Orthorhombic SrCaIr2O6 from first principles

SrCaIr2O6 was modelled from CaIrO3 (Cmcm) by replacing 50% of the Ca by Sr in an ordered pattern.

How was it computed?
Quantum ESPRESSO relaxed the cell in PBE, with GBRV 1.5 ultrasoft PBE pseudopotentials, cutoffs of 45 Ry for the orbitals and 360 Ry for the density, and Gaussian smearing of 0.1 eV. A copy was also relaxed with the machine-learned potential SevenNet-l3i5 and LAK (VASP).

Computing times, on virtual CPUs of a shared server
Method | k-points | One run
PBE (Quantum ESPRESSO) | 10×10×4 | 3.4 min on 16 CPUs
LAK (VASP) | 10×10×4 | not given
SevenNet-l3i5 | n/a | under 1 s on 1 CPU
One run is the wall time to compute the 10-atom cell from scratch, at fixed geometry with those k-points, plus any analysis of its bands, orbitals and charges, which differs between methods.

PBE often misses the gap of magnetic compounds like this one. The spins were started parallel, and another order may lie lower.

What does the calculation predict?
Property | Method and value
Formation energy (eV/atom) | PBE gives −1.647, SevenNet-l3i5 gives −1.649
Spin moment per atom (μB) | PBE gives 0.07, LAK gives 0.20
Volume per atom (Å³) | PBE gives 12.10, SevenNet-l3i5 gives 12.18
Bulk modulus (GPa) | SevenNet-l3i5 gives 148

It has no band gap in PBE, and the states at the Fermi level are mainly Ir d and O p.

What is known of its stability?
At 0 K, SevenNet-l3i5 finds no imaginary vibration in a supercell of 80 atoms. Its PBE energy of mixing from CaIrO3 and SrIrO3 in the Cmcm structure is +5 meV/atom.

Where are the atoms?
data_SrCaIr2O6
_symmetry_space_group_name_H-M 'Amm2'
_symmetry_Int_Tables_number 38
_cell_length_a 7.433
_cell_length_b 3.243
_cell_length_c 10.041
_cell_angle_alpha 90
_cell_angle_beta 90
_cell_angle_gamma 90
loop_
_atom_site_label
_atom_site_fract_x
_atom_site_fract_y
_atom_site_fract_z
O1 0.196 0 0.8768
O2 0.2892 0 0.1222
O3 0.5 0 0.4335
O4 0 0 0.5759
Sr1 0.5 0 0.7471
Ca1 0 0 0.2481
Ir1 0.2461 0 0.4987